SnBiSbS4 (R3m)

SnBiSbS4 was built from SnBiSbTe4 (R3m; itself made from SnSb2Te4 by substitution) by replacing Te by S.

The geometry is from rVV10 (our DFT code, 420 eV cutoff) under symmetry constraints. Single-point runs followed with rSCAN (VASP).

Computing times, on virtual CPUs of a shared Intel Xeon (Granite Rapids) server
Method | k-points | One run
rVV10 (our DFT code) | 7×7×7 | 75 s on 1 CPU
rSCAN (VASP) | 7×7×7 | not given
One run is the wall time to compute the 7-atom cell from scratch, at fixed geometry with those k-points, plus any analysis of its bands, orbitals and charges, which differs between methods.

Spin-orbit coupling is left out of the properties listed below, though the crystal holds Bi. The formation energy's elemental references include the S8 molecule. In rSCAN, the valence edge lies off the points of symmetry and was only roughly located, which at times puts the hole mass 10% or more off. The geometry comes from the rVV10 functional, which tends to make lattice constants too large, by up to about 3%.

Trigonal, R3m (No. 160, hexagonal axes), with a = 4.064 Å, c = 38.006 Å
Sn 3a (0, 0, 0.9988)
Sb 3a (0, 0, 0.5717)
S 3a (0, 0, 0.1337), 3a (0, 0, 0.8689), 3a (0, 0, 0.2868), 3a (0, 0, 0.7116)
Bi 3a (0, 0, 0.4285)

Sn has 6 S at 2.91 to 2.93 Å; Bi has 6 S at 2.76 to 3.03 Å; Sb has 6 S at 2.72 to 2.98 Å.

Band gap (eV): rVV10 gives 0.44, rSCAN gives 0.65
Formation energy (eV/atom): rVV10 gives −0.474
Volume per atom (Å³): rVV10 gives 25.88
Harmonic-mean electron mass (m_e): rVV10 gives 0.233, rSCAN gives 0.260
Harmonic-mean hole mass (m_e): rSCAN gives 0.34
Highest TO phonon at Γ (cm⁻¹): rVV10 gives 250

In rVV10 the gap is nearly direct; the valence edge is mainly S p; the conduction edge is mainly Sb p, Bi p, Sn p and S s. Local-orbital LDA in the program CP2K disagrees on the volume per atom, giving 23.44 Å³.

At 0 K, rVV10 finds no imaginary vibration at the zone centre.